Relaxed structures: Ti3IrO

One point defect at a time was put into Ti3IrO: O vacancy; Ti vacancy (14-fold site); H interstitial. The perfect cell has 30 atoms. Its lattice was held, and the atoms relaxed.

Ti3IrO (I4/mcm), relaxed in r2SCAN:
{"group": "I4/mcm", "cell": {"a": 5.68, "c": 8.331}, "sites": [["Ir", "4b", 0, 0.5, 0.25], ["O", "4c", 0, 0, 0], ["Ti", "4a", 0, 0, 0.25], ["Ti", "8h", 0.197, 0.303, 0.5]]}

Ti3IrO (I4/mcm), relaxed in PBEsol:
{"group": "I4/mcm", "cell": {"a": 5.633, "c": 8.293}, "sites": [["Ir", "4b", 0, 0.5, 0.25], ["O", "4c", 0, 0, 0], ["Ti", "4a", 0, 0, 0.25], ["Ti", "8h", 0.1987, 0.3013, 0.5]]}

Ti3IrO (I4/mcm), relaxed in r2SCAN+D3(BJ)-ATM:
{"group": "I4/mcm", "cell": {"a": 5.663, "c": 8.312}, "sites": [["Ir", "4b", 0, 0.5, 0.25], ["O", "4c", 0, 0, 0], ["Ti", "4a", 0, 0, 0.25], ["Ti", "8h", 0.1973, 0.3027, 0.5]]}

A neutral O vacancy in Ti3IrO (I4/mcm), 30-atom cell, relaxed in r2SCAN:
{"group": "I4/m", "cell": {"a": 5.68, "c": 24.992}, "sites": [["Ir", "4d", 0, 0.5, 0.25], ["Ir", "8g", 0, 0.5, 0.0825], ["O", "2b", 0, 0, 0.5], ["O", "4e", 0, 0, 0.167], ["O", "4e", 0, 0, 0.3336], ["Ti", "4e", 0, 0, 0.0828], ["Ti", "4e", 0, 0, 0.2504], ["Ti", "4e", 0, 0, 0.4171], ["Ti", "8h", 0.1958, 0.2987, 0], ["Ti", "16i", 0.1959, 0.6963, 0.1662]]}

A neutral O vacancy in Ti3IrO (I4/mcm), 30-atom cell, relaxed in PBEsol:
{"group": "I4/m", "cell": {"a": 5.633, "c": 24.879}, "sites": [["Ir", "4d", 0, 0.5, 0.25], ["Ir", "8g", 0, 0.5, 0.0823], ["O", "2b", 0, 0, 0.5], ["O", "4e", 0, 0, 0.1671], ["O", "4e", 0, 0, 0.3337], ["Ti", "4e", 0, 0, 0.0831], ["Ti", "4e", 0, 0, 0.2505], ["Ti", "4e", 0, 0, 0.4171], ["Ti", "8h", 0.1966, 0.298, 0], ["Ti", "16i", 0.1977, 0.698, 0.1662]]}

A neutral O vacancy in Ti3IrO (I4/mcm), 30-atom cell, relaxed in r2SCAN+D3(BJ)-ATM:
{"group": "I4/m", "cell": {"a": 5.663, "c": 24.936}, "sites": [["Ir", "4d", 0, 0.5, 0.25], ["Ir", "8g", 0, 0.5, 0.0825], ["O", "2b", 0, 0, 0.5], ["O", "4e", 0, 0, 0.167], ["O", "4e", 0, 0, 0.3336], ["Ti", "4e", 0, 0, 0.0828], ["Ti", "4e", 0, 0, 0.2504], ["Ti", "4e", 0, 0, 0.4171], ["Ti", "8h", 0.1961, 0.2978, 0], ["Ti", "16i", 0.1963, 0.6966, 0.1662]]}

A neutral Ti vacancy (14-fold site) in Ti3IrO (I4/mcm), 30-atom cell, relaxed in r2SCAN:
{"group": "I422", "cell": {"a": 5.68, "c": 24.992}, "sites": [["Ir", "4c", 0, 0.5, 0], ["Ir", "8f", 0, 0.5, 0.1656], ["O", "4e", 0, 0, 0.0821], ["O", "4e", 0, 0, 0.249], ["O", "4e", 0, 0, 0.4163], ["Ti", "2a", 0, 0, 0], ["Ti", "4e", 0, 0, 0.165], ["Ti", "4e", 0, 0, 0.3332], ["Ti", "8j", 0.1941, 0.3059, 0.25], ["Ti", "16k", 0.1926, 0.299, 0.5796]]}

A neutral Ti vacancy (14-fold site) in Ti3IrO (I4/mcm), 30-atom cell, relaxed in PBEsol:
{"group": "I422", "cell": {"a": 5.633, "c": 24.879}, "sites": [["Ir", "4c", 0, 0.5, 0], ["Ir", "8f", 0, 0.5, 0.1654], ["O", "4e", 0, 0, 0.0821], ["O", "4e", 0, 0, 0.249], ["O", "4e", 0, 0, 0.4169], ["Ti", "2a", 0, 0, 0], ["Ti", "4e", 0, 0, 0.165], ["Ti", "4e", 0, 0, 0.3332], ["Ti", "8j", 0.1956, 0.3044, 0.25], ["Ti", "16k", 0.1952, 0.2968, 0.5797]]}

A neutral Ti vacancy (14-fold site) in Ti3IrO (I4/mcm), 30-atom cell, relaxed in r2SCAN+D3(BJ)-ATM:
{"group": "I422", "cell": {"a": 5.663, "c": 24.936}, "sites": [["Ir", "4c", 0, 0.5, 0], ["Ir", "8f", 0, 0.5, 0.1655], ["O", "4e", 0, 0, 0.0821], ["O", "4e", 0, 0, 0.249], ["O", "4e", 0, 0, 0.4166], ["Ti", "2a", 0, 0, 0], ["Ti", "4e", 0, 0, 0.165], ["Ti", "4e", 0, 0, 0.3332], ["Ti", "8j", 0.1943, 0.3057, 0.25], ["Ti", "16k", 0.1932, 0.2986, 0.5795]]}

A neutral H interstitial in Ti3IrO (I4/mcm), 30-atom cell, relaxed in r2SCAN:
{"group": "C2/m", "cell": {"a": 8.033, "b": 8.033, "c": 13.126, "beta": 107.82}, "sites": [["H", "2d", 0, 0.5, 0.5], ["Ir", "4i", 0.084, 0.5, 0.1668], ["Ir", "4i", 0.0846, 0, 0.1664], ["Ir", "4i", 0.2462, 0.5, 0.4986], ["O", "4e", 0.25, 0.25, 0], ["O", "8j", 0.0828, 0.2494, 0.6666], ["Ti", "4g", 0, 0.1975, 0], ["Ti", "4h", 0, 0.2275, 0.5], ["Ti", "4i", 0.0359, 0, 0.6732], ["Ti", "4i", 0.1319, 0.5, 0.6652], ["Ti", "4i", 0.1994, 0.5, 0.0034], ["Ti", "8j", 0.1661, 0.2997, 0.3312], ["Ti", "8j", 0.1664, 0.2569, 0.8338]]}

A neutral H interstitial in Ti3IrO (I4/mcm), 30-atom cell, relaxed in PBEsol:
{"group": "C2/m", "cell": {"a": 7.967, "b": 7.967, "c": 13.061, "beta": 107.76}, "sites": [["H", "2a", 0, 0, 0], ["Ir", "4i", 0.0812, 0, 0.6665], ["Ir", "4i", 0.082, 0.5, 0.6669], ["Ir", "4i", 0.2476, 0, 0.0012], ["O", "4f", 0.25, 0.25, 0.5], ["O", "8j", 0.084, 0.2506, 0.1667], ["Ti", "4g", 0, 0.2707, 0], ["Ti", "4h", 0, 0.1992, 0.5], ["Ti", "4i", 0.0358, 0, 0.1654], ["Ti", "4i", 0.1354, 0.5, 0.1722], ["Ti", "4i", 0.1981, 0.5, 0.4975], ["Ti", "8j", 0.165, 0.298, 0.8314], ["Ti", "8j", 0.1674, 0.2447, 0.3337]]}

A neutral H interstitial in Ti3IrO (I4/mcm), 30-atom cell, relaxed in r2SCAN+D3(BJ)-ATM:
{"group": "C2/m", "cell": {"a": 8.009, "b": 8.009, "c": 13.095, "beta": 107.81}, "sites": [["H", "2a", 0, 0, 0], ["Ir", "4i", 0.0818, 0, 0.6664], ["Ir", "4i", 0.0828, 0.5, 0.6669], ["Ir", "4i", 0.2475, 0, 0.0013], ["O", "4f", 0.25, 0.25, 0.5], ["O", "8j", 0.0838, 0.2506, 0.1666], ["Ti", "4g", 0, 0.2722, 0], ["Ti", "4h", 0, 0.1978, 0.5], ["Ti", "4i", 0.0338, 0, 0.1652], ["Ti", "4i", 0.1369, 0.5, 0.1731], ["Ti", "4i", 0.1963, 0.5, 0.4966], ["Ti", "8j", 0.1651, 0.2994, 0.8312], ["Ti", "8j", 0.1674, 0.2431, 0.3338]]}
